Sn2ZrS4Se2 (C2/m)

This crystal was modelled from Sn2PtS4Se2 (C2/m; itself made from SnS2 by substitution) by replacing Pt by Zr.

r2SCAN+D3(BJ): meta-GGA DFT (our DFT code), gave the structure
HSE06+D3(BJ): hybrid DFT (VASP), at the r2SCAN+D3(BJ) geometry
rVV10: plane-wave DFT (our DFT code), relaxed for itself

Computing times, on virtual CPUs of a shared AMD EPYC server
Method | k-points | One run
r2SCAN+D3(BJ) (our DFT code) | 9×9×4 | 2.2 min on 1 CPU
r2SCAN+D3(BJ) (VASP) | 9×9×4 | not given
rVV10 (our DFT code) | 9×9×4 | 1.8 min on 1 CPU
HSE06+D3(BJ) (VASP) | 4×4×2 | not given
One run is the wall time to compute the 9-atom cell from scratch, at fixed geometry with those k-points, plus any analysis of its bands, orbitals and charges, which differs between methods. Semilocal runs correct the energies, forces and stresses of HSE06+D3(BJ) (VASP) for a coarse k-mesh, and a single run's time leaves them out.

The formation energy's elemental references include the S8 molecule. The HSE06+D3(BJ) k-mesh is coarse, which can put its gap about 0.05 eV off.

The crystal is monoclinic (C2/m). Its primitive cell in JSON:
{"lattice_angstrom": [[0.0, -3.7038, 0.0], [-6.9458, 1.8519, -0.0842], [2.4957, 0.0, -8.4798]], "species": ["S", "S", "S", "S", "Se", "Se", "Sn", "Sn", "Zr"], "fractional": [[0.3014, 0.6028, 0.3655], [0.0358, 0.0716, 0.305], [0.9642, 0.9284, 0.695], [0.6986, 0.3972, 0.6345], [0.3578, 0.7157, 0.9811], [0.6422, 0.2843, 0.0189], [0.668, 0.3359, 0.334], [0.332, 0.6641, 0.666], [0.0, 0.0, 0.0]]}

Zr has 2 S at 2.61 and 4 Se at 2.68 Å; Sn has 5 S at 2.57 to 2.58 and 1 Se at 2.71 Å.

Band gap (eV): r2SCAN+D3(BJ) gives 0.54, HSE06+D3(BJ) gives 1.02, rVV10 gives 0.00
Formation energy (eV/atom): r2SCAN+D3(BJ) gives −0.889, rVV10 gives −0.739
Volume per atom (Å³): r2SCAN+D3(BJ) gives 24.33, rVV10 gives 24.91

In r2SCAN+D3(BJ) the gap is indirect; the valence edge is mainly Se p; the conduction edge is mainly Zr d, S p and Sn s.